Relaxed structures: Ba2MgS2I2

Films of Ba2MgS2I2 with (100) faces were cut to different thicknesses. Each has the bulk's composition, and bare surfaces. Indices refer to the conventional cell of the ordered crystal (I4/mmm). The in-plane lattice was held at the bulk's, and all atoms relaxed.

The (100) surface of Ba2MgS2I2 (I4/mmm), 5.0 Å film, relaxed in HSE06:
14
Lattice="17.8958 0 0 0 5.0045 0 0 0 15.4779" pbc="T T F"
S 8.948 0 5.77
I 5.45 2.502 6.088
Mg 8.948 2.502 6.105
I 12.445 2.502 6.088
S 0 0 6.932
Ba 2.052 2.502 7.42
Ba 15.844 2.502 7.42
Ba 6.896 0 8.058
Ba 11 0 8.058
S 8.948 2.502 8.546
Mg 0 0 9.373
I 3.497 0 9.39
I 14.398 0 9.39
S 0 2.502 9.708

The (100) surface of Ba2MgS2I2 (I4/mmm), 5.0 Å film, relaxed in PBEsol:
14
Lattice="17.4858 0 0 0 4.9558 0 0 0 15.4779" pbc="T T F"
S 8.743 0 5.917
I 5.418 2.478 6.174
Mg 8.743 2.478 6.244
I 12.067 2.478 6.174
S 0 0 6.776
Ba 2.01 2.478 7.28
Ba 15.476 2.478 7.28
Ba 6.733 0 8.198
Ba 10.753 0 8.198
S 8.743 2.478 8.702
Mg 0 0 9.234
I 3.325 0 9.304
I 14.161 0 9.304
S 0 2.478 9.561

The (100) surface of Ba2MgS2I2 (I4/mmm), 5.0 Å film, relaxed in r2SCAN:
14
Lattice="17.9257 0 0 0 5.012 0 0 0 15.4779" pbc="T T F"
S 8.963 0 5.784
I 5.468 2.506 6.091
Mg 8.963 2.506 6.115
I 12.457 2.506 6.091
S 0 0 6.914
Ba 2.059 2.506 7.392
Ba 15.866 2.506 7.392
Ba 6.904 0 8.086
Ba 11.022 0 8.086
S 8.963 2.506 8.564
Mg 0 0 9.363
I 3.494 0 9.387
I 14.431 0 9.387
S 0 2.506 9.694

The (100) surface of Ba2MgS2I2 (I4/mmm), 7.4 Å film, relaxed in HSE06:
21
Lattice="17.8958 0 0 0 5.0045 0 0 0 17.9558" pbc="T T F"
S 0 0 6.334
S 8.948 0 6.439
I 5.458 2.502 6.542
I 12.438 2.502 6.542
Mg 8.948 2.502 6.562
Ba 2.038 2.502 6.653
Ba 15.858 2.502 6.653
Mg 0 0 8.978
I 3.073 0 8.978
Ba 6.965 0 8.978
Ba 10.93 0 8.978
I 14.823 0 8.978
S 0 2.502 8.978
S 8.948 2.502 8.978
Ba 2.038 2.502 11.303
Ba 15.858 2.502 11.303
I 5.458 2.502 11.414
Mg 8.948 2.502 11.394
I 12.438 2.502 11.414
S 8.948 0 11.517
S 0 0 11.622

The (100) surface of Ba2MgS2I2 (I4/mmm), 7.4 Å film, relaxed in PBEsol:
21
Lattice="17.4858 0 0 0 4.9558 0 0 0 17.9558" pbc="T T F"
S 0 0 6.348
S 8.743 0 6.454
I 5.377 2.478 6.605
Mg 8.743 2.478 6.562
I 12.109 2.478 6.605
Ba 2.008 2.478 6.678
Ba 15.478 2.478 6.678
Mg 0 0 8.978
I 3.038 0 8.978
Ba 6.797 0 8.978
Ba 10.689 0 8.978
I 14.448 0 8.978
S 0 2.478 8.978
S 8.743 2.478 8.978
Ba 2.008 2.478 11.277
Ba 15.478 2.478 11.277
I 5.377 2.478 11.351
Mg 8.743 2.478 11.394
I 12.109 2.478 11.351
S 8.743 0 11.502
S 0 0 11.607

The (100) surface of Ba2MgS2I2 (I4/mmm), 7.4 Å film, relaxed in r2SCAN:
21
Lattice="17.9257 0 0 0 5.012 0 0 0 17.9558" pbc="T T F"
S 0 0 6.325
S 8.963 0 6.425
I 5.483 2.506 6.547
I 12.443 2.506 6.547
Ba 2.049 2.506 6.642
Mg 8.963 2.506 6.56
Ba 15.877 2.506 6.642
Mg 0 0 8.978
I 3.085 0 8.978
Ba 6.969 0 8.978
Ba 10.957 0 8.978
I 14.84 0 8.978
S 0 2.506 8.978
S 8.963 2.506 8.978
Ba 2.049 2.506 11.314
Ba 15.877 2.506 11.314
I 5.483 2.506 11.409
Mg 8.963 2.506 11.396
I 12.443 2.506 11.409
S 8.963 0 11.531
S 0 0 11.631

The (100) surface of Ba2MgS2I2 (I4/mmm), 9.9 Å film, relaxed in HSE06:
28
Lattice="17.8958 0 0 0 5.0045 0 0 0 20.4337" pbc="T T F"
S 8.948 0 6.044
Mg 8.948 2.502 6.246
I 5.458 2.502 6.34
I 12.438 2.502 6.34
S 0 0 6.637
Ba 2.009 2.502 7.032
Ba 15.887 2.502 7.032
Ba 6.945 0 8.471
Ba 10.951 0 8.471
S 8.948 2.502 8.67
Mg 0 0 9.227
I 3.171 0 9.252
I 14.725 0 9.252
S 0 2.502 9.334
S 8.948 0 11.1
I 5.777 2.502 11.182
Mg 8.948 2.502 11.207
I 12.119 2.502 11.182
S 0 0 11.764
Ba 2.003 2.502 11.963
Ba 15.893 2.502 11.963
Ba 6.939 0 13.402
Ba 10.957 0 13.402
S 8.948 2.502 13.797
I 3.49 0 14.093
I 14.406 0 14.093
Mg 0 0 14.188
S 0 2.502 14.389

The (100) surface of Ba2MgS2I2 (I4/mmm), 9.9 Å film, relaxed in PBEsol:
28
Lattice="17.4858 0 0 0 4.9558 0 0 0 20.4337" pbc="T T F"
S 8.743 0 6.116
Mg 8.743 2.478 6.293
I 5.384 2.478 6.405
I 12.102 2.478 6.405
S 0 0 6.621
Ba 1.984 2.478 7.035
Ba 15.502 2.478 7.035
Ba 6.773 0 8.535
Ba 10.713 0 8.535
S 8.743 2.478 8.725
Mg 0 0 9.198
I 3.125 0 9.244
I 14.361 0 9.244
S 0 2.478 9.316
S 8.743 0 11.118
I 5.618 2.478 11.19
Mg 8.743 2.478 11.235
I 11.868 2.478 11.19
S 0 0 11.709
Ba 1.97 2.478 11.898
Ba 15.516 2.478 11.898
Ba 6.759 0 13.398
Ba 10.726 0 13.398
S 8.743 2.478 13.813
I 3.359 0 14.029
I 14.127 0 14.029
Mg 0 0 14.14
S 0 2.478 14.317

The (100) surface of Ba2MgS2I2 (I4/mmm), 9.9 Å film, relaxed in r2SCAN:
28
Lattice="17.9257 0 0 0 5.012 0 0 0 20.4337" pbc="T T F"
S 8.963 0 6.056
I 5.481 2.506 6.345
Mg 8.963 2.506 6.259
I 12.444 2.506 6.345
S 0 0 6.609
Ba 2.019 2.506 6.998
Ba 15.907 2.506 6.998
Ba 6.948 0 8.496
Ba 10.978 0 8.496
S 8.963 2.506 8.688
Mg 0 0 9.213
I 3.182 0 9.242
I 14.744 0 9.242
S 0 2.506 9.305
S 8.963 0 11.129
I 5.781 2.506 11.192
Mg 8.963 2.506 11.22
I 12.145 2.506 11.192
S 0 0 11.746
Ba 2.015 2.506 11.938
Ba 15.911 2.506 11.938
Ba 6.944 0 13.436
Ba 10.982 0 13.436
S 8.963 2.506 13.825
I 3.482 0 14.089
I 14.444 0 14.089
Mg 0 0 14.175
S 0 2.506 14.378

The (100) surface of Ba2MgS2I2 (I4/mmm), 12.4 Å film, relaxed in HSE06:
35
Lattice="17.8958 0 0 0 5.0045 0 0 0 22.9116" pbc="T T F"
S 0 0 6.321
S 8.948 0 6.364
I 5.52 2.502 6.498
Mg 8.948 2.502 6.528
I 12.376 2.502 6.498
Ba 2.046 2.502 6.706
Ba 15.85 2.502 6.706
Ba 6.971 0 8.833
Ba 10.925 0 8.833
Mg 0 0 8.91
I 3.141 0 9.006
I 14.755 0 9.006
S 0 2.502 8.973
S 8.948 2.502 8.952
S 0 0 11.456
S 8.948 0 11.456
Ba 2.004 2.502 11.456
I 5.652 2.502 11.456
Mg 8.948 2.502 11.456
I 12.244 2.502 11.456
Ba 15.892 2.502 11.456
I 3.141 0 13.906
I 14.755 0 13.906
S 0 2.502 13.939
Mg 0 0 14.001
S 8.948 2.502 13.959
Ba 6.971 0 14.079
Ba 10.925 0 14.079
Ba 2.046 2.502 16.206
Ba 15.85 2.502 16.206
I 5.52 2.502 16.413
Mg 8.948 2.502 16.384
I 12.376 2.502 16.413
S 8.948 0 16.547
S 0 0 16.59

The (100) surface of Ba2MgS2I2 (I4/mmm), 12.4 Å film, relaxed in PBEsol:
35
Lattice="17.4858 0 0 0 4.9558 0 0 0 22.9116" pbc="T T F"
S 0 0 6.353
S 8.743 0 6.412
Mg 8.743 2.478 6.549
I 5.43 2.478 6.582
I 12.056 2.478 6.582
Ba 2.015 2.478 6.756
Ba 15.471 2.478 6.756
Mg 0 0 8.927
Ba 6.799 0 8.876
Ba 10.687 0 8.876
I 3.096 0 9.036
I 14.389 0 9.036
S 0 2.478 9.006
S 8.743 2.478 8.975
S 0 0 11.456
S 8.743 0 11.456
Ba 1.978 2.478 11.456
I 5.522 2.478 11.456
Mg 8.743 2.478 11.456
I 11.964 2.478 11.456
Ba 15.508 2.478 11.456
I 3.096 0 13.876
I 14.389 0 13.876
S 0 2.478 13.906
S 8.743 2.478 13.936
Mg 0 0 13.985
Ba 6.799 0 14.036
Ba 10.687 0 14.036
Ba 2.015 2.478 16.156
Ba 15.471 2.478 16.156
I 5.43 2.478 16.33
I 12.056 2.478 16.33
Mg 8.743 2.478 16.363
S 8.743 0 16.5
S 0 0 16.558

The (100) surface of Ba2MgS2I2 (I4/mmm), 12.4 Å film, relaxed in r2SCAN:
35
Lattice="17.9257 0 0 0 5.012 0 0 0 22.9116" pbc="T T F"
S 0 0 6.311
S 8.963 0 6.35
I 5.541 2.506 6.493
Mg 8.963 2.506 6.521
I 12.385 2.506 6.493
Ba 2.056 2.506 6.688
Ba 15.87 2.506 6.688
Ba 6.975 0 8.834
Ba 10.951 0 8.834
Mg 0 0 8.908
S 8.963 2.506 8.949
I 3.156 0 9.006
I 14.769 0 9.006
S 0 2.506 8.964
S 0 0 11.456
S 8.963 0 11.456
Ba 2.017 2.506 11.456
I 5.663 2.506 11.456
Mg 8.963 2.506 11.456
I 12.263 2.506 11.456
Ba 15.909 2.506 11.456
I 3.156 0 13.905
I 14.769 0 13.905
S 0 2.506 13.948
Mg 0 0 14.003
S 8.963 2.506 13.962
Ba 6.975 0 14.078
Ba 10.951 0 14.078
Ba 2.056 2.506 16.223
Ba 15.87 2.506 16.223
I 5.541 2.506 16.418
Mg 8.963 2.506 16.391
I 12.385 2.506 16.418
S 0 0 16.601
S 8.963 0 16.562
